Relaxed structures: AgPdAl2

The amount of Si in AgPdAl2 was varied, by putting it in place of one Al atom in cells of 32, 16 and 8 atoms. In each cell the atoms and the lattice relaxed.

AgPdAl2 (Fm-3m), relaxed in revPBE (ABINIT):
{"group": "Fm-3m", "cell": {"a": 6.299}, "sites": [["Ag", "4a", 0, 0, 0], ["Al", "8c", 0.25, 0.25, 0.25], ["Pd", "4b", 0, 0, 0.5]]}

Si substituting for Al in AgPdAl2 (Fm-3m), 6.25% Si, relaxed in PBE (VASP):
{"group": "F-43m", "cell": {"a": 12.547}, "sites": [["Ag", "16e", 0.1253, 0.1253, 0.1253], ["Ag", "16e", 0.1254, 0.1254, 0.6254], ["Al", "4b", 0, 0, 0.5], ["Al", "4c", 0.25, 0.25, 0.25], ["Al", "4d", 0.25, 0.25, 0.75], ["Al", "24f", 0, 0, 0.2517], ["Al", "24g", 0, 0.25, 0.25], ["Pd", "16e", 0.1258, 0.1258, 0.8742], ["Pd", "16e", 0.126, 0.126, 0.374], ["Si", "4a", 0, 0, 0]]}

Si substituting for Al in AgPdAl2 (Fm-3m), 12.5% Si, relaxed in PBE (VASP):
{"group": "P-43m", "cell": {"a": 6.281}, "sites": [["Ag", "4e", 0.2514, 0.2514, 0.7486], ["Al", "1b", 0.5, 0.5, 0.5], ["Al", "3c", 0, 0.5, 0.5], ["Al", "3d", 0, 0, 0.5], ["Pd", "4e", 0.2563, 0.2563, 0.2563], ["Si", "1a", 0, 0, 0]]}

Si substituting for Al in AgPdAl2 (Fm-3m), 25% Si, relaxed in PBE (VASP):
8
Lattice="3.159 0 3.159 3.159 0 -3.159 0 6.2016 0" pbc="T T T"
Al 1.579 1.55 -1.579
Al 1.579 4.651 -1.579
Pd 0 3.148 0
Ag 3.159 3.112 0
Ag 0 6.191 0
Pd 3.159 6.154 0
Si 1.579 1.55 1.579
Al 1.579 4.651 1.579

Si substituting for Al in AgPdAl2 (Fm-3m), 25% Si, relaxed in revPBE (ABINIT):
8
Lattice="3.1636 0 3.1636 3.1636 0 -3.1636 0 6.2865 0" pbc="T T T"
Al 1.582 1.572 -1.582
Al 1.582 4.715 -1.582
Pd 0 3.203 0
Ag 3.164 3.154 0
Pd 3.164 6.226 0
Ag 0 6.276 0
Si 1.582 1.572 1.582
Al 1.582 4.715 1.582

Si substituting for Al in AgPdAl2 (Fm-3m), 25% Si, relaxed in r2SCAN (VASP):
8
Lattice="3.0747 0 3.0747 3.0747 0 -3.0747 0 6.3501 0" pbc="T T T"
Al 1.537 1.588 -1.537
Al 1.537 4.763 -1.537
Pd 0 3.193 0
Ag 3.075 3.189 0
Ag 0 6.336 0
Pd 3.075 6.332 0
Si 1.537 1.588 1.537
Al 1.537 4.763 1.537
